Monoclinic Ca3La3Rh3Pd2Pt from first principles

Ca3La3Rh3Pd2Pt was derived from CaLaIrNi (Amm2) by replacing Ir by Rh, then replacing Ni by Pt, then replacing 66.7% of the Pt by Pd in an ordered pattern.

We optimised the atoms and lattice with plane-wave r2SCAN, keeping the symmetry. For comparison we relaxed it with PBEsol and the machine-learned potential PET-OMat-S.

Computing times, on virtual CPUs of a shared Intel Xeon server
Method | k-points | One run
r2SCAN | 6×5×5 | 3.6 min on 2 CPUs
PBEsol | 6×5×5 | 3.9 min on 1 CPU
PET-OMat-S | n/a | under 1 s on 1 CPU
One run is the wall time to compute the 12-atom cell from scratch, at fixed geometry with those k-points, plus any analysis of its bands, orbitals and charges, which differs between methods.

The density of states is a broadened average over interpolated bands, and can be 20% or more from the value at the Fermi level itself.

The crystal is monoclinic, C2 (No. 5), with a = 9.272 Å, b = 11.231 Å, c = 5.772 Å, β = 111.0°. Its sites are Ca 4c (0.331, 0.3310, 0.164), 2b (0, 0.3313, 1/2); Pd 4c (0.164, 0.7716, 0.333); Pt 2a (0, 0.2724, 0); La 4c (0.166, 0.0538, 0.334), 2a (0, 0.5483, 0); Rh 4c (0.167, 0.1076, 0.831), 2b (0, 0.6072, 1/2).

Property | Method and value
Formation energy (eV/atom) | r2SCAN gives −0.763, PBEsol gives −0.662, PET-OMat-S gives −0.713
Volume per atom (Å³) | r2SCAN gives 23.37, PBEsol gives 22.55, PET-OMat-S gives 23.81
Bulk modulus (GPa) | PET-OMat-S gives 62
Density of states within 0.4 eV of E_F (states/eV per atom) | r2SCAN gives 0.34, PBEsol gives 0.39

It has no band gap in r2SCAN.

At 0 K, r2SCAN finds no imaginary vibration at the zone centre.